Relaxed structures: BaCa4Mg

In BaCa4Mg, a fraction x of the Ca atoms was replaced by Sr. Every composition used one cell of 12 atoms with 8 of these sites, and the atoms and the lattice relaxed.

BaCa4Mg (P4/mmm), relaxed in r2SCAN (our DFT code):
{"group": "P4/mmm", "cell": {"a": 4.11, "c": 15.195}, "sites": [["Ba", "1a", 0, 0, 0], ["Ca", "2g", 0, 0, 0.3769], ["Ca", "2h", 0.5, 0.5, 0.206], ["Mg", "1d", 0.5, 0.5, 0.5]]}

BaCa4Mg (P4/mmm), relaxed in PBEsol (our DFT code):
{"group": "P4/mmm", "cell": {"a": 4.054, "c": 14.658}, "sites": [["Ba", "1a", 0, 0, 0], ["Ca", "2g", 0, 0, 0.3744], ["Ca", "2h", 0.5, 0.5, 0.2029], ["Mg", "1d", 0.5, 0.5, 0.5]]}

BaCa4Mg (P4/mmm), relaxed in r2SCAN+SOC (our DFT code):
{"group": "P4/mmm", "cell": {"a": 4.108, "c": 15.208}, "sites": [["Ba", "1a", 0, 0, 0], ["Ca", "2g", 0, 0, 0.3768], ["Ca", "2h", 0.5, 0.5, 0.2058], ["Mg", "1d", 0.5, 0.5, 0.5]]}

BaCa4Mg (P4/mmm), relaxed in mBEEF (VASP):
{"group": "P4/mmm", "cell": {"a": 4.109, "c": 15.455}, "sites": [["Ba", "1a", 0, 0, 0], ["Ca", "2g", 0, 0, 0.378], ["Ca", "2h", 0.5, 0.5, 0.2052], ["Mg", "1d", 0.5, 0.5, 0.5]]}

BaCa4Mg (P4/mmm), relaxed in HSE03 (our DFT code):
{"group": "P4/mmm", "cell": {"a": 4.146, "c": 15.152}, "sites": [["Ba", "1a", 0, 0, 0], ["Ca", "2g", 0, 0, 0.376], ["Ca", "2h", 0.5, 0.5, 0.2048], ["Mg", "1d", 0.5, 0.5, 0.5]]}

BaCa4Mg (P4/mmm), relaxed in HSE06 (our DFT code):
{"group": "P4/mmm", "cell": {"a": 4.15, "c": 15.155}, "sites": [["Ba", "1a", 0, 0, 0], ["Ca", "2g", 0, 0, 0.376], ["Ca", "2h", 0.5, 0.5, 0.2048], ["Mg", "1d", 0.5, 0.5, 0.5]]}

BaCa4Mg (P4/mmm), relaxed in WC (SIESTA):
{"group": "P4/mmm", "cell": {"a": 4.008, "c": 14.4}, "sites": [["Ba", "1a", 0, 0, 0], ["Ca", "2g", 0, 0, 0.3713], ["Ca", "2h", 0.5, 0.5, 0.1978], ["Mg", "1d", 0.5, 0.5, 0.5]]}

Ba2SrCa7Mg2 (I4mm), relaxed in PBEsol (our DFT code):
{"group": "I4mm", "cell": {"a": 5.789, "c": 29.398}, "sites": [["Ba", "2a", 0, 0, 0.4982], ["Ba", "2a", 0, 0, 0.9973], ["Ca", "2a", 0, 0, 0.3152], ["Ca", "2a", 0, 0, 0.6881], ["Ca", "2a", 0, 0, 0.8143], ["Ca", "4b", 0, 0.5, 0.0978], ["Ca", "4b", 0, 0.5, 0.3981], ["Mg", "4b", 0, 0.5, 0.2543], ["Sr", "2a", 0, 0, 0.1866]]}

BaSr2Ca2Mg (I-4m2), relaxed in PBEsol (our DFT code):
{"group": "I-4m2", "cell": {"a": 5.864, "c": 30.594}, "sites": [["Ba", "2a", 0, 0, 0], ["Ba", "2b", 0, 0, 0.5], ["Ca", "4e", 0, 0, 0.3115], ["Ca", "4f", 0, 0.5, 0.0993], ["Mg", "2c", 0, 0.5, 0.25], ["Mg", "2d", 0, 0.5, 0.75], ["Sr", "4e", 0, 0, 0.1874], ["Sr", "4f", 0, 0.5, 0.5992]]}

BaSr2Ca2Mg (I-4m2), relaxed in r2SCAN+SOC (our DFT code):
{"group": "I-4m2", "cell": {"a": 5.973, "c": 31.691}, "sites": [["Ba", "2a", 0, 0, 0], ["Ba", "2b", 0, 0, 0.5], ["Ca", "4e", 0, 0, 0.3104], ["Ca", "4f", 0, 0.5, 0.1007], ["Mg", "2c", 0, 0.5, 0.25], ["Mg", "2d", 0, 0.5, 0.75], ["Sr", "4e", 0, 0, 0.1887], ["Sr", "4f", 0, 0.5, 0.6007]]}

BaSr2Ca2Mg (I-4m2), relaxed in HSE03 (our DFT code):
{"group": "I-4m2", "cell": {"a": 6.023, "c": 31.508}, "sites": [["Ba", "2a", 0, 0, 0], ["Ba", "2b", 0, 0, 0.5], ["Ca", "4e", 0, 0, 0.3111], ["Ca", "4f", 0, 0.5, 0.1004], ["Mg", "2c", 0, 0.5, 0.25], ["Mg", "2d", 0, 0.5, 0.75], ["Sr", "4e", 0, 0, 0.1885], ["Sr", "4f", 0, 0.5, 0.6004]]}

BaSr2Ca2Mg (I-4m2), relaxed in HSE06 (our DFT code):
{"group": "I-4m2", "cell": {"a": 6.032, "c": 31.498}, "sites": [["Ba", "2a", 0, 0, 0], ["Ba", "2b", 0, 0, 0.5], ["Ca", "4e", 0, 0, 0.3111], ["Ca", "4f", 0, 0.5, 0.1004], ["Mg", "2c", 0, 0.5, 0.25], ["Mg", "2d", 0, 0.5, 0.75], ["Sr", "4e", 0, 0, 0.1886], ["Sr", "4f", 0, 0.5, 0.6005]]}

Ba2Sr7CaMg2 (I4mm), relaxed in PBEsol (our DFT code):
{"group": "I4mm", "cell": {"a": 5.975, "c": 31.43}, "sites": [["Ba", "2a", 0, 0, 0.4978], ["Ba", "2a", 0, 0, 0.998], ["Ca", "2a", 0, 0, 0.8109], ["Mg", "4b", 0, 0.5, 0.254], ["Sr", "2a", 0, 0, 0.1898], ["Sr", "2a", 0, 0, 0.3126], ["Sr", "2a", 0, 0, 0.6905], ["Sr", "4b", 0, 0.5, 0.0969], ["Sr", "4b", 0, 0.5, 0.3993]]}

BaSr4Mg (P4/mmm), relaxed in r2SCAN (our DFT code):
{"group": "P4/mmm", "cell": {"a": 4.352, "c": 16.414}, "sites": [["Ba", "1a", 0, 0, 0], ["Mg", "1d", 0.5, 0.5, 0.5], ["Sr", "2g", 0, 0, 0.3797], ["Sr", "2h", 0.5, 0.5, 0.1978]]}

BaSr4Mg (P4/mmm), relaxed in PBEsol (our DFT code):
{"group": "P4/mmm", "cell": {"a": 4.248, "c": 15.876}, "sites": [["Ba", "1a", 0, 0, 0], ["Mg", "1d", 0.5, 0.5, 0.5], ["Sr", "2g", 0, 0, 0.3771], ["Sr", "2h", 0.5, 0.5, 0.1946]]}

BaSr4Mg (P4/mmm), relaxed in mBEEF (VASP):
{"group": "P4/mmm", "cell": {"a": 4.355, "c": 16.572}, "sites": [["Ba", "1a", 0, 0, 0], ["Mg", "1d", 0.5, 0.5, 0.5], ["Sr", "2g", 0, 0, 0.3808], ["Sr", "2h", 0.5, 0.5, 0.1981]]}

BaSr4Mg (P4/mmm), relaxed in HSE03 (our DFT code):
{"group": "P4/mmm", "cell": {"a": 4.38, "c": 16.311}, "sites": [["Ba", "1a", 0, 0, 0], ["Mg", "1d", 0.5, 0.5, 0.5], ["Sr", "2g", 0, 0, 0.3787], ["Sr", "2h", 0.5, 0.5, 0.1971]]}
